Relaxed structures: NdCo2B2

Films of NdCo2B2 with (100) faces were cut to different thicknesses. Each has the bulk's composition, and bare surfaces. The in-plane lattice was held at the bulk's, and all atoms relaxed.

NdCo2B2 (I4/mmm), spin-polarized, relaxed in PBEsol:
{"group": "I4/mmm", "cell": {"a": 3.534, "c": 9.634}, "sites": [["B", "4e", 0, 0, 0.3416], ["Co", "4d", 0, 0.5, 0.25], ["Nd", "2a", 0, 0, 0]]}

The (100) surface of NdCo2B2 (I4/mmm), 3.5 Å film, spin-polarized, relaxed in PBEsol:
10
Lattice="9.6339 0 0 0 3.5341 0 0 0 14.767" pbc="T T F"
Nd 4.817 1.767 6.002
Co 1.987 0 6.823
Co 7.647 0 6.823
B 0.919 1.767 7.105
B 8.715 1.767 7.105
B 3.898 0 7.662
B 5.736 0 7.662
Co 2.83 1.767 7.944
Co 6.804 1.767 7.944
Nd 0 0 8.765
